Orthorhombic Sr2Zr2P3Cl3 from first principles

This crystal was built from Sr2Zr2As3Cl3 (Amm2; itself made from BaZrSe3 by substitution) by replacing As by P.

Method
We optimised the atoms and lattice with plane-wave PBE in VASP, keeping the symmetry. For comparison we relaxed it with the machine-learned potential PET-OMAD-S.

Computing times, on virtual CPUs of a shared server
Method | k-points | One run
PBE (VASP) | 5×6×6 | 4.7 min on 1 CPU
PET-OMAD-S | n/a | under 1 s on 1 CPU
One run is the wall time to compute the 10-atom cell from scratch, at fixed geometry with those k-points, plus any analysis of its bands, orbitals and charges, which differs between methods.

A machine-learned potential finds that this structure, once disturbed, distorts and gains at least 37 meV per atom. The density of states is a broadened average over interpolated bands, and can be 20% or more from the value at the Fermi level itself. The orbitals' densities at the program's own Fermi level add up to more than the PBE density of states. Two such values in three are over 10% too low, and some by half. The formation energy's elemental references include orthorhombic P.

Properties
Property | PBE | PET-OMAD-S
Formation energy (eV/atom) | −1.391 | −1.418
Volume per atom (Å³) | 25.10 | 23.77
Density of states at E_F (states/eV per atom) | 0.10 | n/a

It has no band gap in PBE, and the states at the Fermi level are mainly Zr d.

Stability
At 0 K, PET-OMAD-S finds it unstable, with imaginary vibration at the zone centre (down to 51i cm⁻¹).

Structure
The crystal is orthorhombic (Amm2). Its primitive cell in POSCAR format:
Sr2Zr2P3Cl3
1.0
6.1621 0 0
0 3.1123 6.5436
0 -3.1123 6.5436
Cl P Sr Zr
3 3 2 2
Direct
0.5 0.1747 0.6677
0.5 0.6677 0.1747
0 0.8431 0.8431
0.5 0.1839 0.1839
0 0.7619 0.3945
0 0.3945 0.7619
0 0.2867 0.2867
0.5 0.6305 0.6305
0.7533 0.0285 0.0285
0.2467 0.0285 0.0285